Relaxed structures: Sc4Ga2CN

One point defect at a time was put into Sc4Ga2CN: Sc vacancy (next to 3 C); N-on-Sc antisite (next to 3 C); Ga-on-Sc antisite (next to 3 C). The perfect cell has 32 atoms. Its lattice was held, and the atoms relaxed.

A neutral Sc vacancy (next to 3 C) in Sc4Ga2CN (P-3m1), 32-atom cell, relaxed in r2SCAN:
{"group": "P3m1", "cell": {"a": 6.526, "c": 14.251}, "sites": [["C", "1c", "2/3", "1/3", 0.0031], ["C", "3d", 0.1773, 0.3546, 0.9925], ["Ga", "1a", 0, 0, 0.7484], ["Ga", "1b", "1/3", "2/3", 0.2524], ["Ga", "3d", 0.3795, 0.1897, 0.2601], ["Ga", "3d", 0.5194, 0.0387, 0.7445], ["N", "1c", "2/3", "1/3", 0.5017], ["N", "3d", 0.1667, 0.3334, 0.5008], ["Sc", "1a", 0, 0, 0.4089], ["Sc", "1b", "1/3", "2/3", 0.5938], ["Sc", "1b", "1/3", "2/3", 0.9014], ["Sc", "3d", 0.0036, 0.5018, 0.4172], ["Sc", "3d", 0.0087, 0.5044, 0.083], ["Sc", "3d", 0.327, 0.1635, 0.9179], ["Sc", "3d", 0.3322, 0.1661, 0.5851]]}

A neutral Sc vacancy (next to 3 C) in Sc4Ga2CN (P-3m1), 32-atom cell, relaxed in PBEsol:
{"group": "P3m1", "cell": {"a": 6.454, "c": 14.241}, "sites": [["C", "1c", "2/3", "1/3", 0.0028], ["C", "3d", 0.1768, 0.3537, 0.9935], ["Ga", "1a", 0, 0, 0.7485], ["Ga", "1b", "1/3", "2/3", 0.2528], ["Ga", "3d", 0.3683, 0.1842, 0.2589], ["Ga", "3d", 0.5146, 0.0292, 0.7445], ["N", "1c", "2/3", "1/3", 0.5012], ["N", "3d", 0.1666, 0.3333, 0.5008], ["Sc", "1a", 0, 0, 0.4112], ["Sc", "1b", "1/3", "2/3", 0.5904], ["Sc", "1b", "1/3", "2/3", 0.9033], ["Sc", "3d", 0.0033, 0.5016, 0.4172], ["Sc", "3d", 0.0076, 0.5038, 0.0838], ["Sc", "3d", 0.3279, 0.164, 0.9177], ["Sc", "3d", 0.3322, 0.1661, 0.5845]]}

A neutral N-on-Sc antisite (next to 3 C) in Sc4Ga2CN (P-3m1), 32-atom cell, relaxed in r2SCAN:
{"group": "P3m1", "cell": {"a": 6.526, "c": 14.251}, "sites": [["C", "1c", "2/3", "1/3", 0.9975], ["C", "3d", 0.1421, 0.2841, 0.0034], ["Ga", "1a", 0, 0, 0.7448], ["Ga", "1b", "1/3", "2/3", 0.2555], ["Ga", "3d", 0.0453, 0.5226, 0.7515], ["Ga", "3d", 0.3661, 0.183, 0.2574], ["N", "1a", 0, 0, 0.0027], ["N", "1c", "2/3", "1/3", 0.509], ["N", "3d", 0.165, 0.3301, 0.5033], ["Sc", "1a", 0, 0, 0.4148], ["Sc", "1b", "1/3", "2/3", 0.5849], ["Sc", "1b", "1/3", "2/3", 0.9254], ["Sc", "3d", 0.3317, 0.1659, 0.5909], ["Sc", "3d", 0.3349, 0.1674, 0.9056], ["Sc", "3d", 0.5007, 0.0014, 0.4175], ["Sc", "3d", 0.5057, 0.0114, 0.0922]]}

A neutral N-on-Sc antisite (next to 3 C) in Sc4Ga2CN (P-3m1), 32-atom cell, relaxed in PBEsol:
{"group": "P3m1", "cell": {"a": 6.454, "c": 14.241}, "sites": [["C", "1c", "2/3", "1/3", 0.9956], ["C", "3d", 0.1388, 0.2776, 0.0055], ["Ga", "1a", 0, 0, 0.7454], ["Ga", "1b", "1/3", "2/3", 0.2544], ["Ga", "3d", 0.0418, 0.5209, 0.7517], ["Ga", "3d", 0.3585, 0.1792, 0.2575], ["N", "1a", 0, 0, 0.0047], ["N", "1c", "2/3", "1/3", 0.5079], ["N", "3d", 0.1653, 0.3306, 0.5037], ["Sc", "1a", 0, 0, 0.4171], ["Sc", "1b", "1/3", "2/3", 0.585], ["Sc", "1b", "1/3", "2/3", 0.9258], ["Sc", "3d", 0.3323, 0.1661, 0.5901], ["Sc", "3d", 0.336, 0.168, 0.9045], ["Sc", "3d", 0.5004, 0.0008, 0.4187], ["Sc", "3d", 0.5049, 0.0098, 0.0897]]}

A neutral Ga-on-Sc antisite (next to 3 C) in Sc4Ga2CN (P-3m1), 32-atom cell, relaxed in r2SCAN:
{"group": "P3m1", "cell": {"a": 6.526, "c": 14.251}, "sites": [["C", "1c", "2/3", "1/3", 0.0065], ["C", "3d", 0.1683, 0.3367, 0.0003], ["Ga", "1a", 0, 0, 0.0705], ["Ga", "1a", 0, 0, 0.7477], ["Ga", "1b", "1/3", "2/3", 0.2534], ["Ga", "3d", 0.2907, 0.1454, 0.2526], ["Ga", "3d", 0.5113, 0.0227, 0.7471], ["N", "1c", "2/3", "1/3", 0.4958], ["N", "3d", 0.1685, 0.337, 0.5], ["Sc", "1a", 0, 0, 0.4176], ["Sc", "1b", "1/3", "2/3", 0.5875], ["Sc", "1b", "1/3", "2/3", 0.9147], ["Sc", "3d", 0.0031, 0.5015, 0.4102], ["Sc", "3d", 0.3346, 0.1673, 0.9156], ["Sc", "3d", 0.3363, 0.1682, 0.5845], ["Sc", "3d", 0.5001, 0.0003, 0.0917]]}

A neutral Ga-on-Sc antisite (next to 3 C) in Sc4Ga2CN (P-3m1), 32-atom cell, relaxed in PBEsol:
{"group": "P3m1", "cell": {"a": 6.454, "c": 14.241}, "sites": [["C", "1c", "2/3", "1/3", 0.0052], ["C", "3d", 0.1686, 0.3372, 0], ["Ga", "1a", 0, 0, 0.0707], ["Ga", "1a", 0, 0, 0.7478], ["Ga", "1b", "1/3", "2/3", 0.2535], ["Ga", "3d", 0.3024, 0.1512, 0.2529], ["Ga", "3d", 0.5035, 0.0069, 0.7472], ["N", "1c", "2/3", "1/3", 0.4976], ["N", "3d", 0.1677, 0.3355, 0.4997], ["Sc", "1a", 0, 0, 0.4176], ["Sc", "1b", "1/3", "2/3", 0.5855], ["Sc", "1b", "1/3", "2/3", 0.9151], ["Sc", "3d", 0, 0.5, 0.0908], ["Sc", "3d", 0.0026, 0.5013, 0.4124], ["Sc", "3d", 0.3343, 0.1671, 0.915], ["Sc", "3d", 0.3353, 0.1676, 0.5844]]}
